Relaxed structures: Sn3GeO8

In Sn3GeO8, every Ge atom was replaced by Si or Hf. Each began in the structure of Sn3GeO8, and the atoms and the lattice relaxed within its symmetry.

Sn3GeO8 (C222), relaxed in HSE06 (our DFT code):
{"group": "C222", "cell": {"a": 5.534, "b": 9.915, "c": 5.547}, "sites": [["Ge", "2c", 0, 0.5, 0.5], ["O", "4g", 0, 0.2039, 0], ["O", "4h", 0, 0.3073, 0.5], ["O", "8l", 0.2419, 0.46, 0.261], ["Sn", "2a", 0, 0, 0], ["Sn", "4k", 0.25, 0.25, 0.2561]]}

Sn3GeO8 (C222), relaxed in SG4 (VASP):
{"group": "C222", "cell": {"a": 5.575, "b": 9.955, "c": 5.588}, "sites": [["Ge", "2c", 0, 0.5, 0.5], ["O", "4g", 0, 0.2043, 0], ["O", "4h", 0, 0.3076, 0.5], ["O", "8l", 0.242, 0.4601, 0.2611], ["Sn", "2a", 0, 0, 0], ["Sn", "4k", 0.25, 0.25, 0.2561]]}

Sn3GeO8 (C222), relaxed in vdW-DF2 (SIESTA):
{"group": "C222", "cell": {"a": 5.8, "b": 10.391, "c": 5.816}, "sites": [["Ge", "2c", 0, 0.5, 0.5], ["O", "4g", 0, 0.2026, 0], ["O", "4h", 0, 0.3077, 0.5], ["O", "8l", 0.2425, 0.458, 0.261], ["Sn", "2a", 0, 0, 0], ["Sn", "4k", 0.25, 0.25, 0.2566]]}

Sn3SiO8 (C222), relaxed in PBEsol (our DFT code):
{"group": "C222", "cell": {"a": 5.487, "b": 9.786, "c": 5.519}, "sites": [["O", "4g", 0, 0.2055, 0], ["O", "4h", 0, 0.3155, 0.5], ["O", "8l", 0.2362, 0.465, 0.2682], ["Si", "2c", 0, 0.5, 0.5], ["Sn", "2a", 0, 0, 0], ["Sn", "4k", 0.25, 0.25, 0.2599]]}

Sn3SiO8 (C222), relaxed in SG4 (VASP):
{"group": "C222", "cell": {"a": 5.491, "b": 9.785, "c": 5.523}, "sites": [["O", "4g", 0, 0.2056, 0], ["O", "4h", 0, 0.3156, 0.5], ["O", "8l", 0.236, 0.4652, 0.2683], ["Si", "2c", 0, 0.5, 0.5], ["Sn", "2a", 0, 0, 0], ["Sn", "4k", 0.25, 0.25, 0.26]]}

Sn3SiO8 (C222), relaxed in vdW-DF2 (SIESTA):
{"group": "C222", "cell": {"a": 5.681, "b": 10.192, "c": 5.723}, "sites": [["O", "4g", 0, 0.2038, 0], ["O", "4h", 0, 0.3175, 0.5], ["O", "8l", 0.2353, 0.4641, 0.2697], ["Si", "2c", 0, 0.5, 0.5], ["Sn", "2a", 0, 0, 0], ["Sn", "4k", 0.25, 0.25, 0.2612]]}

Sn3HfO8 (C222), relaxed in HSE06 (our DFT code):
{"group": "C222", "cell": {"a": 5.622, "b": 10.396, "c": 5.623}, "sites": [["Hf", "2c", 0, 0.5, 0.5], ["O", "4g", 0, 0.2018, 0], ["O", "4h", 0, 0.2964, 0.5], ["O", "8l", 0.2499, 0.0495, 0.2489], ["Sn", "2a", 0, 0, 0], ["Sn", "4k", 0.25, 0.25, 0.249]]}

Sn3HfO8 (C222), relaxed in SG4 (VASP):
{"group": "C222", "cell": {"a": 5.642, "b": 10.428, "c": 5.642}, "sites": [["Hf", "2c", 0, 0.5, 0.5], ["O", "4g", 0, 0.2014, 0], ["O", "4h", 0, 0.2982, 0.5], ["O", "8l", 0.2486, 0.4511, 0.2507], ["Sn", "2a", 0, 0, 0], ["Sn", "4k", 0.25, 0.25, 0.2498]]}

Sn3HfO8 (C222), relaxed in vdW-DF2 (SIESTA):
{"group": "C222", "cell": {"a": 5.823, "b": 10.9, "c": 5.822}, "sites": [["Hf", "2c", 0, 0.5, 0.5], ["O", "4g", 0, 0.1993, 0], ["O", "4h", 0, 0.3026, 0.5], ["O", "8l", 0.2469, 0.4507, 0.2527], ["Sn", "2a", 0, 0, 0], ["Sn", "4k", 0.25, 0.25, 0.2505]]}

Sn3HfO8 (C222), held on the lattice of Sn3GeO8, relaxed in HSE06 (our DFT code):
{"group": "C222", "cell": {"a": 5.535, "b": 9.914, "c": 5.547}, "sites": [["Hf", "2c", 0, 0.5, 0.5], ["O", "4g", 0, 0.2075, 0], ["O", "4h", 0, 0.29, 0.5], ["O", "8l", 0.2495, 0.044, 0.2483], ["Sn", "2a", 0, 0, 0], ["Sn", "4k", 0.25, 0.25, 0.2488]]}

Sn3HfO8 (C222), held on the lattice of Sn3GeO8, relaxed in PBEsol (our DFT code):
{"group": "C222", "cell": {"a": 5.57, "b": 9.954, "c": 5.583}, "sites": [["Hf", "2c", 0, 0.5, 0.5], ["O", "4g", 0, 0.2073, 0], ["O", "4h", 0, 0.291, 0.5], ["O", "8l", 0.2497, 0.4564, 0.2493], ["Sn", "2a", 0, 0, 0], ["Sn", "4k", 0.25, 0.25, 0.2492]]}

Sn3HfO8 (C222), held on the lattice of Sn3GeO8, relaxed in r2SCAN (our DFT code):
{"group": "C222", "cell": {"a": 5.549, "b": 9.908, "c": 5.562}, "sites": [["Hf", "2c", 0, 0.5, 0.5], ["O", "4g", 0, 0.2082, 0], ["O", "4h", 0, 0.2896, 0.5], ["O", "8l", 0.2497, 0.0432, 0.2486], ["Sn", "2a", 0, 0, 0], ["Sn", "4k", 0.25, 0.25, 0.249]]}

Sn3HfO8 (C222), held on the lattice of Sn3GeO8, relaxed in SG4 (VASP):
{"group": "C222", "cell": {"a": 5.575, "b": 9.956, "c": 5.588}, "sites": [["Hf", "2c", 0, 0.5, 0.5], ["O", "4g", 0, 0.2073, 0], ["O", "4h", 0, 0.2917, 0.5], ["O", "8l", 0.2493, 0.4567, 0.2498], ["Sn", "2a", 0, 0, 0], ["Sn", "4k", 0.25, 0.25, 0.2495]]}

Sn3HfO8 (C222), held on the lattice of Sn3GeO8, relaxed in vdW-DF2 (SIESTA):
{"group": "C222", "cell": {"a": 5.8, "b": 10.39, "c": 5.815}, "sites": [["Hf", "2c", 0, 0.5, 0.5], ["O", "4g", 0, 0.2047, 0], ["O", "4h", 0, 0.2962, 0.5], ["O", "8l", 0.2475, 0.4558, 0.2518], ["Sn", "2a", 0, 0, 0], ["Sn", "4k", 0.25, 0.25, 0.2504]]}
